Relaxed structures: Cs2InCl5

In Cs2InCl5, one In atom in 4 was replaced by Ga, Cd or Tl. All runs used one cell of 32 atoms, in which the atoms and the lattice relaxed.

Cs2InCl5 (I4mm), relaxed in LDA (SIESTA):
{"group": "I4mm", "cell": {"a": 7.306, "c": 9.457}, "sites": [["Cl", "2a", 0, 0, 0.0414], ["Cl", "8c", 0.235, 0.235, 0.7383], ["Cs", "4b", 0, 0.5, 0.4947], ["In", "2a", 0, 0, 0.7887]]}

Ga substituting for In in Cs2InCl5 (I4mm), 1 in 4, relaxed in r2SCAN (VASP):
{"group": "I4mm", "cell": {"a": 10.846, "c": 19.522}, "sites": [["Cl", "2a", 0, 0, 0.4915], ["Cl", "2a", 0, 0, 0.9821], ["Cl", "4b", 0, 0.5, 0.232], ["Cl", "8d", 0, 0.2103, 0.6301], ["Cl", "8d", 0, 0.2245, 0.1302], ["Cl", "8d", 0, 0.2746, 0.3795], ["Cl", "8d", 0, 0.2767, 0.8815], ["Cs", "8c", 0.2479, 0.2479, 0.5023], ["Cs", "8c", 0.2483, 0.2483, 0.751], ["Ga", "2a", 0, 0, 0.6047], ["In", "2a", 0, 0, 0.1045], ["In", "4b", 0, 0.5, 0.3548]]}

Ga substituting for In in Cs2InCl5 (I4mm), 1 in 4, relaxed in PBEsol (VASP):
{"group": "I4mm", "cell": {"a": 10.74, "c": 19.223}, "sites": [["Cl", "2a", 0, 0, 0.4901], ["Cl", "2a", 0, 0, 0.9801], ["Cl", "4b", 0, 0.5, 0.2302], ["Cl", "8d", 0, 0.2118, 0.6307], ["Cl", "8d", 0, 0.2257, 0.1306], ["Cl", "8d", 0, 0.2732, 0.3798], ["Cl", "8d", 0, 0.2755, 0.8821], ["Cs", "8c", 0.2477, 0.2477, 0.5023], ["Cs", "8c", 0.2485, 0.2485, 0.751], ["Ga", "2a", 0, 0, 0.605], ["In", "2a", 0, 0, 0.1042], ["In", "4b", 0, 0.5, 0.3546]]}

Ga substituting for In in Cs2InCl5 (I4mm), 1 in 4, relaxed in LDA (SIESTA):
{"group": "I4mm", "cell": {"a": 10.27, "c": 18.896}, "sites": [["Cl", "2a", 0, 0, 0.4882], ["Cl", "2a", 0, 0, 0.9788], ["Cl", "4b", 0, 0.5, 0.2285], ["Cl", "8d", 0, 0.2219, 0.6307], ["Cl", "8d", 0, 0.2364, 0.1303], ["Cl", "8d", 0, 0.2626, 0.3796], ["Cl", "8d", 0, 0.2649, 0.8815], ["Cs", "8c", 0.248, 0.248, 0.5032], ["Cs", "8c", 0.2488, 0.2488, 0.7521], ["Ga", "2a", 0, 0, 0.6055], ["In", "2a", 0, 0, 0.1051], ["In", "4b", 0, 0.5, 0.3552]]}

Cd substituting for In in Cs2InCl5 (I4mm), 1 in 4, spin-polarized, relaxed in r2SCAN (VASP):
{"group": "I4mm", "cell": {"a": 10.861, "c": 19.609}, "sites": [["Cd", "2a", 0, 0, 0.6125], ["Cl", "2a", 0, 0, 0.4858], ["Cl", "2a", 0, 0, 0.9803], ["Cl", "4b", 0, 0.5, 0.2311], ["Cl", "8d", 0, 0.2241, 0.1285], ["Cl", "8d", 0, 0.2278, 0.6359], ["Cl", "8d", 0, 0.2748, 0.3775], ["Cl", "8d", 0, 0.2776, 0.8812], ["Cs", "8c", 0.2434, 0.2434, 0.5011], ["Cs", "8c", 0.2472, 0.2472, 0.2519], ["In", "2a", 0, 0, 0.102], ["In", "4b", 0, 0.5, 0.354]]}

Cd substituting for In in Cs2InCl5 (I4mm), 1 in 4, spin-polarized, relaxed in PBEsol (VASP):
{"group": "I4mm", "cell": {"a": 10.764, "c": 19.215}, "sites": [["Cd", "2a", 0, 0, 0.6134], ["Cl", "2a", 0, 0, 0.4847], ["Cl", "2a", 0, 0, 0.9773], ["Cl", "4b", 0, 0.5, 0.2282], ["Cl", "8d", 0, 0.2251, 0.1285], ["Cl", "8d", 0, 0.2285, 0.6371], ["Cl", "8d", 0, 0.2733, 0.3772], ["Cl", "8d", 0, 0.2771, 0.882], ["Cs", "8c", 0.2424, 0.2424, 0.5019], ["Cs", "8c", 0.2472, 0.2472, 0.252], ["In", "2a", 0, 0, 0.1011], ["In", "4b", 0, 0.5, 0.3534]]}

Cd substituting for In in Cs2InCl5 (I4mm), 1 in 4, spin-polarized, relaxed in LDA (SIESTA):
{"group": "I4mm", "cell": {"a": 10.357, "c": 18.625}, "sites": [["Cd", "2a", 0, 0, 0.6137], ["Cl", "2a", 0, 0, 0.4817], ["Cl", "2a", 0, 0, 0.9739], ["Cl", "4b", 0, 0.5, 0.2239], ["Cl", "8d", 0, 0.2341, 0.1285], ["Cl", "8d", 0, 0.2376, 0.6372], ["Cl", "8d", 0, 0.2648, 0.3782], ["Cl", "8d", 0, 0.2674, 0.8811], ["Cs", "8c", 0.2433, 0.2433, 0.5041], ["Cs", "8c", 0.248, 0.248, 0.2529], ["In", "2a", 0, 0, 0.1017], ["In", "4b", 0, 0.5, 0.354]]}

Tl substituting for In in Cs2InCl5 (I4mm), 1 in 4, relaxed in r2SCAN (VASP):
{"group": "I4mm", "cell": {"a": 10.928, "c": 19.575}, "sites": [["Cl", "2a", 0, 0, 0.4792], ["Cl", "2a", 0, 0, 0.9829], ["Cl", "4b", 0, 0.5, 0.2329], ["Cl", "8d", 0, 0.2228, 0.1309], ["Cl", "8d", 0, 0.2295, 0.6308], ["Cl", "8d", 0, 0.277, 0.8807], ["Cl", "8d", 0, 0.2774, 0.3809], ["Cs", "8c", 0.2496, 0.2496, 0.2518], ["Cs", "8c", 0.2497, 0.2497, 0.0014], ["In", "2a", 0, 0, 0.1052], ["In", "4b", 0, 0.5, 0.3552], ["Tl", "2a", 0, 0, 0.6054]]}

Tl substituting for In in Cs2InCl5 (I4mm), 1 in 4, relaxed in PBEsol (VASP):
{"group": "I4mm", "cell": {"a": 10.827, "c": 19.255}, "sites": [["Cl", "2a", 0, 0, 0.4772], ["Cl", "2a", 0, 0, 0.981], ["Cl", "4b", 0, 0.5, 0.2309], ["Cl", "8d", 0, 0.2239, 0.1315], ["Cl", "8d", 0, 0.2305, 0.6315], ["Cl", "8d", 0, 0.2758, 0.8811], ["Cl", "8d", 0, 0.2763, 0.3815], ["Cs", "8c", 0.2496, 0.2496, 0.0014], ["Cs", "8c", 0.2496, 0.2496, 0.2518], ["In", "2a", 0, 0, 0.1051], ["In", "4b", 0, 0.5, 0.3549], ["Tl", "2a", 0, 0, 0.6051]]}

Tl substituting for In in Cs2InCl5 (I4mm), 1 in 4, relaxed in LDA (SIESTA):
{"group": "I4mm", "cell": {"a": 10.356, "c": 18.907}, "sites": [["Cl", "2a", 0, 0, 0.4754], ["Cl", "2a", 0, 0, 0.9792], ["Cl", "4b", 0, 0.5, 0.2293], ["Cl", "8d", 0, 0.2345, 0.1309], ["Cl", "8d", 0, 0.2418, 0.6313], ["Cl", "8d", 0, 0.2654, 0.881], ["Cl", "8d", 0, 0.2657, 0.3809], ["Cs", "8c", 0.2498, 0.2498, 0.0027], ["Cs", "8c", 0.2498, 0.2498, 0.2529], ["In", "2a", 0, 0, 0.1056], ["In", "4b", 0, 0.5, 0.3558], ["Tl", "2a", 0, 0, 0.6061]]}
